Crystal record: Cs4PdPtNi2H12 (C2/m)

This crystal was modelled from K2PdNiH6 (P-3m1) by replacing K by Cs, then replacing 50% of the Pd by Pt in an ordered pattern.

How was it computed?
r2SCAN: meta-GGA DFT (our DFT code), gave the structure
PBEsol: plane-wave DFT (our DFT code), relaxed for itself
PET-OMat-S: machine-learned potential, relaxed for itself

Computing times, on virtual CPUs of a shared AMD EPYC server
Method | k-points | One run
r2SCAN (our DFT code) | 6×6×6 | 2.1 min on 2 CPUs
r2SCAN (VASP) | 6×6×6 | not given
PBEsol (our DFT code) | 6×6×6 | 2.2 min on 1 CPU
r2SCAN+rVV10 (our DFT code) | 6×6×6 | 74 s on 2 CPUs
HSE06 (our DFT code) | 6×6×6 | 2.9 min on 12 CPUs
PET-OMat-S | n/a | under 1 s on 1 CPU
One run is the wall time to compute the 20-atom cell from scratch, at fixed geometry with those k-points, plus any analysis of its bands, orbitals and charges, which differs between methods.

The properties listed below are for a state with no moment on Ni. The density of states is a broadened average over interpolated bands, and can be 20% or more from the value at the Fermi level itself.

Where are the atoms?
The crystal is monoclinic, C2/m (No. 12), with a = 14.720 Å, b = 6.265 Å, c = 9.954 Å, β = 132.5°. Its sites are H 8j (0.4443, 0.333, 0.085), 8j (0.0554, 0.166, 0.424), 4i (0.1105, 0, 0.742), 4i (0.1115, 0, 0.252); Cs 4i (0.6649, 0, 0.291), 4i (0.3316, 0, 0.205); Ni 4i (0.0001, 0, 0.250); Pt 2c (0, 0, 1/2); Pd 2a (0, 0, 0).

What does the calculation predict?
Method | Formation energy (eV/atom) | Volume per atom (Å³) | Bulk modulus (GPa) | Density of states within 0.4 eV of E_F (states/eV per atom)
r2SCAN | −0.256 | 16.91 | n/a | 0.15
PBEsol | −0.268 | 16.38 | n/a | 0.15
PET-OMat-S | −0.223 | 17.33 | 23 | n/a

It has no band gap in r2SCAN. It has none in HSE06 either.

What is known of its stability?
At 0 K, PET-OMat-S finds no imaginary vibration in a supercell of 40 atoms. Its r2SCAN energy of mixing from Cs2PdNiH6 and Cs2PtNiH6 in the P-3m1 structure is +8 meV/atom.